Monoclinic In2Al4N5As from first principles

In2Al4N5As was derived from Ga2Al4N5As (Cm; itself made from AlN by substitution) by replacing Ga by In.

The DFT code relaxed the cell in r2SCAN, with the DFT code's soft PAW datasets, plane waves to 500 eV, Gaussian smearing of 0.1 eV. A copy was also relaxed with the hybrid HSE06 and PBEsol.

Computing times, on virtual CPUs of a shared AMD EPYC server
Method | k-points | One run
r2SCAN | 9×6×9 | 3.3 min on 1 CPU
PBEsol | 9×6×9 | 2.1 min on 1 CPU
HSE06 | 9×6×9 | 2 min on 8 CPUs
One run is the wall time to compute the 12-atom cell from scratch, at fixed geometry with those k-points, plus any analysis of its bands, orbitals and charges, which differs between methods.

The hardness isn't simulated, but is estimated as 0.151 times the shear modulus, by Teter's empirical rule. In tests on known covalent crystals, that was typically within 20% of the measured hardness, and at times 50% off. It leaves out the hardening of real samples by alloying, dopants and other defects. HSE06 tends to make a metal's bands too wide and its moments too large, so a GGA is often nearer to measurement. The density of states is a broadened average over interpolated bands, and can be 20% or more from the value at the Fermi level itself.

The crystal is monoclinic (Cm). Its primitive cell in extended XYZ format, in Å:
12
Lattice="0 3.3551 0 0.0058 0 5.4165 9.0015 -1.6775 0.0104" pbc="T T T"
N 8.161 0 0.678
N 7.341 1.678 3.415
N 3.815 0 3.492
N 1.795 0 0.426
N 0.81 1.678 3.418
Al 8.08 0 2.689
Al 7.427 1.678 5.349
Al 3.601 0 5.311
Al 0.931 1.678 5.315
In 5.116 1.678 3.128
In 1.888 0 2.626
As 5.082 1.678 0.616

At 0 K, r2SCAN finds no imaginary vibration at the zone centre.

Property | r2SCAN | HSE06 | PBEsol
Formation energy (eV/atom) | −0.817 | −0.695 | −0.692
Volume per atom (Å³) | 13.63 | 13.56 | 13.62
Bulk modulus (GPa) | n/a | n/a | 143
Vickers hardness estimate (GPa) | n/a | n/a | 9.2
Density of states within 0.4 eV of E_F (states/eV per atom) | 0.04 | 0.03 | 0.05
Shear modulus (GPa) | n/a | n/a | 61

It has no band gap in r2SCAN. It has none in HSE06 either.